Relaxed structures: PbSi5Ge4C2

Biaxial strain was applied to PbSi5Ge4C2 in the (001) plane. Positive strain is tensile. Indices refer to the conventional cell of the ordered crystal (Cm). The atoms and the rest of the lattice relaxed, so that the only stress is the imposed one.

PbSi5Ge4C2 (Cm), +0.5% biaxial strain in the (001) plane, relaxed in r2SCAN (VASP):
{"group": "Cm", "cell": {"a": 16.503, "b": 3.752, "c": 7.471, "beta": 102.7}, "sites": [["C", "2a", 0.2303, 0.5, 0.6256], ["C", "2a", 0.4215, 0, 0.9749], ["Ge", "2a", 0.0805, 0, 0.802], ["Ge", "2a", 0.087, 0, 0.2893], ["Ge", "2a", 0.2583, 0.5, 0.1189], ["Ge", "2a", 0.4193, 0, 0.4405], ["Pb", "2a", 0.3214, 0, 0.679], ["Si", "2a", 0.0035, 0, 0.5045], ["Si", "2a", 0.1687, 0.5, 0.815], ["Si", "2a", 0.1777, 0.5, 0.3661], ["Si", "2a", 0.3471, 0, 0.1357], ["Si", "2a", 0.4848, 0.5, 0.9985]]}

PbSi5Ge4C2 (Cm), +0.5% biaxial strain in the (001) plane, relaxed in PBEsol (VASP):
{"group": "Cm", "cell": {"a": 16.478, "b": 3.734, "c": 7.461, "beta": 102.75}, "sites": [["C", "2a", 0.2304, 0.5, 0.6258], ["C", "2a", 0.4219, 0, 0.9732], ["Ge", "2a", 0.0804, 0, 0.8051], ["Ge", "2a", 0.0865, 0, 0.2871], ["Ge", "2a", 0.2583, 0.5, 0.1197], ["Ge", "2a", 0.419, 0, 0.4401], ["Pb", "2a", 0.3213, 0, 0.6793], ["Si", "2a", 0.0045, 0, 0.5058], ["Si", "2a", 0.169, 0.5, 0.8154], ["Si", "2a", 0.1783, 0.5, 0.3668], ["Si", "2a", 0.3476, 0, 0.1343], ["Si", "2a", 0.4828, 0.5, 0.9973]]}

PbSi5Ge4C2 (Cm), +1% biaxial strain in the (001) plane, relaxed in r2SCAN (VASP):
{"group": "Cm", "cell": {"a": 16.585, "b": 3.771, "c": 7.458, "beta": 102.76}, "sites": [["C", "2a", 0.2302, 0.5, 0.6254], ["C", "2a", 0.4212, 0, 0.9747], ["Ge", "2a", 0.0808, 0, 0.8023], ["Ge", "2a", 0.087, 0, 0.2894], ["Ge", "2a", 0.2586, 0.5, 0.1192], ["Ge", "2a", 0.4196, 0, 0.4411], ["Pb", "2a", 0.3211, 0, 0.6785], ["Si", "2a", 0.0034, 0, 0.5044], ["Si", "2a", 0.1687, 0.5, 0.8151], ["Si", "2a", 0.1774, 0.5, 0.3657], ["Si", "2a", 0.3471, 0, 0.1358], ["Si", "2a", 0.4848, 0.5, 0.9983]]}

PbSi5Ge4C2 (Cm), +1% biaxial strain in the (001) plane, relaxed in PBEsol (VASP):
{"group": "Cm", "cell": {"a": 16.56, "b": 3.753, "c": 7.445, "beta": 102.82}, "sites": [["C", "2a", 0.0783, 0.5, 0.0269], ["C", "2a", 0.2697, 0, 0.3742], ["Ge", "2a", 0.0806, 0.5, 0.559], ["Ge", "2a", 0.2413, 0, 0.8801], ["Ge", "2a", 0.4135, 0.5, 0.7128], ["Ge", "2a", 0.4193, 0.5, 0.1945], ["Pb", "2a", 0.179, 0.5, 0.3211], ["Si", "2a", 0.0173, 0, 0.003], ["Si", "2a", 0.1524, 0.5, 0.8656], ["Si", "2a", 0.322, 0, 0.6339], ["Si", "2a", 0.331, 0, 0.1845], ["Si", "2a", 0.4956, 0.5, 0.4943]]}

PbSi5Ge4C2 (Cm), +1.5% biaxial strain in the (001) plane, relaxed in r2SCAN (VASP):
{"group": "Cm", "cell": {"a": 16.667, "b": 3.79, "c": 7.445, "beta": 102.82}, "sites": [["C", "2a", 0.23, 0.5, 0.6253], ["C", "2a", 0.421, 0, 0.9745], ["Ge", "2a", 0.0811, 0, 0.8027], ["Ge", "2a", 0.087, 0, 0.2896], ["Ge", "2a", 0.259, 0.5, 0.1195], ["Ge", "2a", 0.42, 0, 0.4418], ["Pb", "2a", 0.3207, 0, 0.6779], ["Si", "2a", 0.0033, 0, 0.5044], ["Si", "2a", 0.1687, 0.5, 0.8153], ["Si", "2a", 0.1772, 0.5, 0.3651], ["Si", "2a", 0.3472, 0, 0.136], ["Si", "2a", 0.4847, 0.5, 0.998]]}

PbSi5Ge4C2 (Cm), +1.5% biaxial strain in the (001) plane, relaxed in PBEsol (VASP):
{"group": "Cm", "cell": {"a": 16.642, "b": 3.771, "c": 7.429, "beta": 102.89}, "sites": [["C", "2a", 0.2302, 0.5, 0.6256], ["C", "2a", 0.4216, 0, 0.973], ["Ge", "2a", 0.081, 0, 0.806], ["Ge", "2a", 0.0865, 0, 0.2873], ["Ge", "2a", 0.2591, 0.5, 0.1202], ["Ge", "2a", 0.4198, 0, 0.4417], ["Pb", "2a", 0.3205, 0, 0.6783], ["Si", "2a", 0.0043, 0, 0.5056], ["Si", "2a", 0.1689, 0.5, 0.8156], ["Si", "2a", 0.1777, 0.5, 0.3655], ["Si", "2a", 0.3477, 0, 0.1345], ["Si", "2a", 0.4825, 0.5, 0.9967]]}

PbSi5Ge4C2 (Cm), +1.5% biaxial strain in the (001) plane, other dimensions held, relaxed in r2SCAN (VASP):
{"group": "Cm", "cell": {"a": 16.667, "b": 3.79, "c": 7.492, "beta": 102.83}, "sites": [["C", "2a", 0.23, 0.5, 0.6252], ["C", "2a", 0.4211, 0, 0.9752], ["Ge", "2a", 0.0808, 0, 0.8019], ["Ge", "2a", 0.087, 0, 0.2903], ["Ge", "2a", 0.2588, 0.5, 0.1189], ["Ge", "2a", 0.4197, 0, 0.441], ["Pb", "2a", 0.321, 0, 0.6784], ["Si", "2a", 0.0032, 0, 0.5043], ["Si", "2a", 0.1687, 0.5, 0.8146], ["Si", "2a", 0.1773, 0.5, 0.3659], ["Si", "2a", 0.3472, 0, 0.1358], ["Si", "2a", 0.4851, 0.5, 0.9986]]}

PbSi5Ge4C2 (Cm), +1.5% biaxial strain in the (001) plane, other dimensions held, relaxed in PBEsol (VASP):
{"group": "Cm", "cell": {"a": 16.642, "b": 3.771, "c": 7.484, "beta": 102.87}, "sites": [["C", "2a", 0.2302, 0.5, 0.6255], ["C", "2a", 0.4217, 0, 0.9738], ["Ge", "2a", 0.0807, 0, 0.8048], ["Ge", "2a", 0.0865, 0, 0.2881], ["Ge", "2a", 0.2588, 0.5, 0.1195], ["Ge", "2a", 0.4194, 0, 0.4408], ["Pb", "2a", 0.3209, 0, 0.6789], ["Si", "2a", 0.0042, 0, 0.5055], ["Si", "2a", 0.169, 0.5, 0.8149], ["Si", "2a", 0.1779, 0.5, 0.3665], ["Si", "2a", 0.3477, 0, 0.1345], ["Si", "2a", 0.483, 0.5, 0.9974]]}
